Relaxed structures: BiVC2

In BiVC2, every V atom was replaced by Nb or Ta. Each began in the structure of BiVC2, and the atoms and the lattice relaxed within its symmetry.

BiVC2 (P63mc), unstable to distortion according to a learned potential, relaxed in r2SCAN+D3(BJ) (our DFT code):
{"group": "P6_3mc", "cell": {"a": 3.341, "c": 14.14}, "sites": [["Bi", "2b", "1/3", "2/3", 0.4572], ["C", "2a", 0, 0, 0.041], ["C", "2b", "1/3", "2/3", 0.2012], ["V", "2a", 0, 0, 0.1766]]}

BiVC2 (P63mc), unstable to distortion according to a learned potential, relaxed in r2SCAN+rVV10 (VASP):
{"group": "P6_3mc", "cell": {"a": 3.349, "c": 14.195}, "sites": [["Bi", "2b", "1/3", "2/3", 0.4574], ["C", "2a", 0, 0, 0.0411], ["C", "2b", "1/3", "2/3", 0.201], ["V", "2a", 0, 0, 0.1765]]}

BiNbC2 (P63mc), unstable to distortion according to a learned potential, relaxed in PBE+D3(BJ) (our DFT code):
{"group": "P6_3mc", "cell": {"a": 3.463, "c": 14.243}, "sites": [["Bi", "2b", "1/3", "2/3", 0.4525], ["C", "2a", 0, 0, 0.0331], ["C", "2b", "1/3", "2/3", 0.2124], ["Nb", "2a", 0, 0, 0.178]]}

BiTaC2 (P63mc), unstable to distortion according to a learned potential, relaxed in r2SCAN+D3(BJ) (our DFT code):
{"group": "P6_3mc", "cell": {"a": 3.456, "c": 14.764}, "sites": [["Bi", "2b", "1/3", "2/3", 0.4585], ["C", "2a", 0, 0, 0.0351], ["C", "2b", "1/3", "2/3", 0.2076], ["Ta", "2a", 0, 0, 0.1749]]}

BiTaC2 (P63mc), unstable to distortion according to a learned potential, relaxed in PBE+D3(BJ) (our DFT code):
{"group": "P6_3mc", "cell": {"a": 3.46, "c": 14.359}, "sites": [["Bi", "2b", "1/3", "2/3", 0.4536], ["C", "2a", 0, 0, 0.0335], ["C", "2b", "1/3", "2/3", 0.212], ["Ta", "2a", 0, 0, 0.1769]]}

BiTaC2 (P63mc), unstable to distortion according to a learned potential, relaxed in r2SCAN+rVV10 (VASP):
{"group": "P6_3mc", "cell": {"a": 3.464, "c": 14.781}, "sites": [["Bi", "2b", "1/3", "2/3", 0.4583], ["C", "2a", 0, 0, 0.0351], ["C", "2b", "1/3", "2/3", 0.2076], ["Ta", "2a", 0, 0, 0.1749]]}

BiTaC2 (P63mc), held on the lattice of BiVC2, relaxed in r2SCAN+D3(BJ) (our DFT code):
{"group": "P6_3mc", "cell": {"a": 3.342, "c": 14.136}, "sites": [["Bi", "2b", "1/3", "2/3", 0.4495], ["C", "2a", 0, 0, 0.0319], ["C", "2b", "1/3", "2/3", 0.2178], ["Ta", "2a", 0, 0, 0.1768]]}

BiTaC2 (P63mc), held on the lattice of BiVC2, relaxed in PBE+D3(BJ) (our DFT code):
{"group": "P6_3mc", "cell": {"a": 3.347, "c": 13.668}, "sites": [["Bi", "2b", "1/3", "2/3", 0.4444], ["C", "2a", 0, 0, 0.0301], ["C", "2b", "1/3", "2/3", 0.2227], ["Ta", "2a", 0, 0, 0.1788]]}
